Zr8Al4CN3 (P-3m1)

This crystal was modelled from Ti8Al4CN3 (P-3m1) by replacing Ti by Zr.

Method
VASP relaxed the cell in r2SCAN, with PBE PAW potentials (C, N, Al, Zr_sv), a 520 eV cutoff, Gaussian smearing of 0.1 eV. A copy was also relaxed with the machine-learned potential PET-OMat-S.

Computing times, on virtual CPUs of a shared Intel Xeon server
Method | k-points | One run
r2SCAN (VASP) | 13×13×1 | 2.9 min on 8 CPUs
PET-OMat-S | n/a | under 1 s on 1 CPU
One run is the wall time to compute the 16-atom cell from scratch, at fixed geometry with those k-points, plus any analysis of its bands, orbitals and charges, which differs between methods.

The formation energy's elemental references include diamond-cubic C. The density of states is a broadened average over interpolated bands, and can be 20% or more from the value at the Fermi level itself.

Properties
Method | Formation energy (eV/atom) | Volume per atom (Å³) | Bulk modulus (GPa) | Density of states within 0.4 eV of E_F (states/eV per atom)
r2SCAN | −1.117 | 16.64 | n/a | 0.36
PET-OMat-S | −1.022 | 16.78 | 125 | n/a

It has no band gap in r2SCAN, and the states at the Fermi level are mainly Zr d.

Stability
At 0 K, PET-OMat-S finds no imaginary vibration in a supercell of 64 atoms.

Structure
The crystal is trigonal (P-3m1). Its primitive cell in extended XYZ format, in Å:
16
Lattice="-1.6336 2.8294 0 -1.6336 -2.8294 0 0 0 28.8049" pbc="T T T"
C 0 0 14.402
N 0 0 0
N 0 0 21.64
N 0 0 7.165
Al -1.634 0.943 18.059
Al -1.634 0.943 3.579
Al -1.634 -0.943 10.746
Al -1.634 -0.943 25.226
Zr -1.634 0.943 13.12
Zr -1.634 0.943 27.533
Zr -1.634 -0.943 15.685
Zr -1.634 -0.943 1.272
Zr -1.634 -0.943 20.386
Zr -1.634 -0.943 5.886
Zr -1.634 0.943 8.419
Zr -1.634 0.943 22.919